Relaxed structures: CsZnCdBO3Cl2

Hydrostatic pressure was applied to CsZnCdBO3Cl2. The atoms and the lattice relaxed at each pressure.

CsZnCdBO3Cl2 (R3), relaxed in HSE06 (VASP):
{"group": "R3", "cell": {"a": 5.15, "c": 29.74}, "sites": [["B", "3a", 0, 0, 0.497], ["Cd", "3a", 0, 0, 0.1935], ["Cl", "3a", 0, 0, 0.2764], ["Cl", "3a", 0, 0, 0.7298], ["Cs", "3a", 0, 0, 0.0038], ["O", "9b", 0.0277, 0.2798, 0.4977], ["Zn", "3a", 0, 0, 0.8064]]}

CsZnCdBO3Cl2 (R3), at 0.5 GPa, relaxed in HSE06 (VASP):
{"group": "R3", "cell": {"a": 5.141, "c": 29.282}, "sites": [["B", "3a", 0, 0, 0.503], ["Cd", "3a", 0, 0, 0.8062], ["Cl", "3a", 0, 0, 0.2714], ["Cl", "3a", 0, 0, 0.7223], ["Cs", "3a", 0, 0, 0.9962], ["O", "9b", 0.0811, 0.3866, 0.169], ["Zn", "3a", 0, 0, 0.194]]}

CsZnCdBO3Cl2 (R3), at 0.5 GPa, relaxed in PBEsol (Quantum ESPRESSO):
{"group": "R3", "cell": {"a": 5.132, "c": 28.285}, "sites": [["B", "3a", 0, 0, 0.503], ["Cd", "3a", 0, 0, 0.8058], ["Cl", "3a", 0, 0, 0.2737], ["Cl", "3a", 0, 0, 0.7198], ["Cs", "3a", 0, 0, 0.9963], ["O", "9b", 0.0801, 0.3847, 0.169], ["Zn", "3a", 0, 0, 0.1946]]}

CsZnCdBO3Cl2 (R3), at 0.5 GPa, relaxed in r2SCAN (VASP):
{"group": "R3", "cell": {"a": 5.146, "c": 28.919}, "sites": [["B", "3a", 0, 0, 0.5029], ["Cd", "3a", 0, 0, 0.8067], ["Cl", "3a", 0, 0, 0.2717], ["Cl", "3a", 0, 0, 0.7218], ["Cs", "3a", 0, 0, 0.9964], ["O", "9b", 0.0829, 0.3849, 0.1688], ["Zn", "3a", 0, 0, 0.194]]}

CsZnCdBO3Cl2 (R3), at 1 GPa, relaxed in HSE06 (VASP):
{"group": "R3", "cell": {"a": 5.134, "c": 28.83}, "sites": [["B", "3a", 0, 0, 0.497], ["Cd", "3a", 0, 0, 0.1941], ["Cl", "3a", 0, 0, 0.279], ["Cl", "3a", 0, 0, 0.7274], ["Cs", "3a", 0, 0, 0.0038], ["O", "9b", 0.028, 0.2802, 0.4977], ["Zn", "3a", 0, 0, 0.8057]]}

CsZnCdBO3Cl2 (R3), at 1 GPa, relaxed in PBEsol (Quantum ESPRESSO):
{"group": "R3", "cell": {"a": 5.128, "c": 27.769}, "sites": [["B", "3a", 0, 0, 0.503], ["Cd", "3a", 0, 0, 0.8056], ["Cl", "3a", 0, 0, 0.2752], ["Cl", "3a", 0, 0, 0.7183], ["Cs", "3a", 0, 0, 0.9963], ["O", "9b", 0.0804, 0.3846, 0.1689], ["Zn", "3a", 0, 0, 0.1949]]}

CsZnCdBO3Cl2 (R3), at 1 GPa, relaxed in r2SCAN (VASP):
{"group": "R3", "cell": {"a": 5.143, "c": 28.423}, "sites": [["B", "3a", 0, 0, 0.5028], ["Cd", "3a", 0, 0, 0.8066], ["Cl", "3a", 0, 0, 0.2731], ["Cl", "3a", 0, 0, 0.7205], ["Cs", "3a", 0, 0, 0.9965], ["O", "9b", 0.0832, 0.3847, 0.1688], ["Zn", "3a", 0, 0, 0.1943]]}

CsZnCdBO3Cl2 (R3), at 1.5 GPa, relaxed in HSE06 (VASP):
{"group": "R3", "cell": {"a": 5.13, "c": 28.376}, "sites": [["B", "3a", 0, 0, 0.503], ["Cd", "3a", 0, 0, 0.8057], ["Cl", "3a", 0, 0, 0.2739], ["Cl", "3a", 0, 0, 0.7197], ["Cs", "3a", 0, 0, 0.9962], ["O", "9b", 0.0812, 0.3863, 0.169], ["Zn", "3a", 0, 0, 0.1946]]}

CsZnCdBO3Cl2 (R3), at 1.5 GPa, relaxed in PBEsol (Quantum ESPRESSO):
{"group": "R3", "cell": {"a": 5.128, "c": 27.226}, "sites": [["B", "3a", 0, 0, 0.5029], ["Cd", "3a", 0, 0, 0.8055], ["Cl", "3a", 0, 0, 0.2768], ["Cl", "3a", 0, 0, 0.7167], ["Cs", "3a", 0, 0, 0.9964], ["O", "9b", 0.0808, 0.3846, 0.1689], ["Zn", "3a", 0, 0, 0.1952]]}

CsZnCdBO3Cl2 (R3), at 1.5 GPa, relaxed in r2SCAN (VASP):
{"group": "R3", "cell": {"a": 5.142, "c": 27.93}, "sites": [["B", "3a", 0, 0, 0.4972], ["Cd", "3a", 0, 0, 0.1935], ["Cl", "3a", 0, 0, 0.2808], ["Cl", "3a", 0, 0, 0.7257], ["Cs", "3a", 0, 0, 0.0035], ["O", "9b", 0.0321, 0.2819, 0.4979], ["Zn", "3a", 0, 0, 0.8056]]}
